Relaxed structures: Sc2ZnN

In Sc2ZnN, a fraction x of the Sc atoms was replaced by In. Every composition used one cell of 8 atoms with 4 of these sites, and the atoms and the lattice relaxed.

Sc2ZnN (Cmcm), relaxed in PBEsol (VASP):
{"group": "Cmcm", "cell": {"a": 3.15, "b": 16.919, "c": 4.427}, "sites": [["N", "4c", 0, 0.3001, 0.25], ["Sc", "4c", 0, 0.1079, 0.75], ["Sc", "4c", 0, 0.2901, 0.75], ["Zn", "4c", 0, 0.4601, 0.75]]}

Sc3InZn2N2 (Amm2), unstable to distortion according to a learned potential, relaxed in PBEsol (VASP):
{"group": "Amm2", "cell": {"a": 4.384, "b": 3.253, "c": 17.15}, "sites": [["In", "2a", 0, 0, 0.8989], ["N", "2a", 0, 0, 0.2857], ["N", "2b", 0.5, 0, 0.7011], ["Sc", "2a", 0, 0, 0.7089], ["Sc", "2b", 0.5, 0, 0.1098], ["Sc", "2b", 0.5, 0, 0.2887], ["Zn", "2a", 0, 0, 0.5439], ["Zn", "2b", 0.5, 0, 0.463]]}

ScInZnN (Cmcm), unstable to distortion according to a learned potential, relaxed in PBEsol (VASP):
{"group": "Cmcm", "cell": {"a": 3.48, "b": 17.516, "c": 4.307}, "sites": [["In", "4c", 0, 0.0995, 0.75], ["N", "4c", 0, 0.2799, 0.25], ["Sc", "4c", 0, 0.2883, 0.75], ["Zn", "4c", 0, 0.4571, 0.75]]}

ScIn3Zn2N2 (Amm2), unstable to distortion according to a learned potential, relaxed in PBEsol (VASP):
{"group": "Amm2", "cell": {"a": 4.482, "b": 3.434, "c": 17.157}, "sites": [["In", "2a", 0, 0, 0.7022], ["In", "2a", 0, 0, 0.8982], ["In", "2b", 0.5, 0, 0.0947], ["N", "2a", 0, 0, 0.298], ["N", "2b", 0.5, 0, 0.7186], ["Sc", "2b", 0.5, 0, 0.2887], ["Zn", "2a", 0, 0, 0.5406], ["Zn", "2b", 0.5, 0, 0.4589]]}

In2ZnN (Cmcm), relaxed in PBEsol (VASP):
{"group": "Cmcm", "cell": {"a": 3.347, "b": 16.616, "c": 4.788}, "sites": [["In", "4c", 0, 0.1002, 0.75], ["In", "4c", 0, 0.2989, 0.75], ["N", "4c", 0, 0.2954, 0.25], ["Zn", "4c", 0, 0.4617, 0.75]]}
